Computed properties of TaVGe (P4/nmm)

The starting structure is a calculated one from the Open Quantum Materials Database.

How was it computed?
Structure relaxed by r2SCAN in a DFT program. Relaxed separately: the hybrid HSE06.

Computing times, on virtual CPUs of a shared AMD EPYC server
Method | k-points | One run
r2SCAN | 10×10×5 | 40 s on 1 CPU
r2SCAN+SOC | 10×10×5 | 2.8 min on 1 CPU
HSE06 | 8×8×4 | 75 s on 2 CPUs
One run is the wall time to compute the 6-atom cell from scratch, at fixed geometry with those k-points, plus any analysis of its bands, orbitals and charges, which differs between methods.

The plasma energy is the unscreened one, from the bands' slopes on the Fermi surface, which was sampled on a fine grid of its own, and not on the k-mesh. It is not the plasmon's energy, which is shifted by transitions between bands. Among metals that have been measured, Drude fits to optical data mostly come within 10% of such values for simple and noble metals. They are up to about 40% lower for transition metals and their compounds, and lower still for strongly correlated ones. The mean over directions is a root mean square. Spin-orbit coupling can matter with Ta: in tests on metals with 5d elements, it lowered the plasma energy by 5% typically and 17% at most. The product ρλ of resistivity and mean free path follows from the Fermi surface alone, which was sampled on a fine grid of its own, and not on the k-mesh. It assumes one mean free path λ for all electrons, and gives neither ρ nor λ by itself. The smaller it is, the less resistivity a thin film's or wire's surfaces add. As a guide to real films it is rough: among metals that have been measured, fits to resistivity against thickness match it for some, and are larger for most, at times tenfold. The mean over directions is a harmonic one. Spin-orbit coupling can matter with Ta: in tests on W and Pt, it raised ρλ by 10 to 25%. HSE06 tends to make a metal's bands too wide and its moments too large, so a GGA is often nearer to measurement.

Where are the atoms?
The crystal is tetragonal (P4/nmm). Its primitive cell in JSON:
{"lattice_angstrom": [[3.5867, 0.0, 0.0], [0.0, 3.5867, 0.0], [0.0, 0.0, 7.0682]], "species": ["V", "V", "Ge", "Ge", "Ta", "Ta"], "fractional": [[0.0, 0.0, 0.0], [0.5, 0.5, 0.0], [0.5, 0.0, 0.7424], [0.0, 0.5, 0.2576], [0.5, 0.0, 0.3631], [0.0, 0.5, 0.6369]]}

What does the calculation predict?
Method | Formation energy (eV/atom) | Volume per atom (Å³) | Drude plasma energy (mean over directions), in eV | Resistivity times mean free path, ρλ (mean over directions), in 10⁻¹⁶ Ω m²
r2SCAN | −0.427 | 15.15 | 4.02 | 13.6
HSE06 | −0.530 | 15.08 | n/a | n/a

It has no band gap in r2SCAN, and the states at the Fermi level are mainly V d and Ta d. It has none in HSE06 either.

What is known of its stability?
At 0 K, PBEsol in a DFT program finds it unstable against strain, though HSE06 finds no imaginary vibration at the zone centre.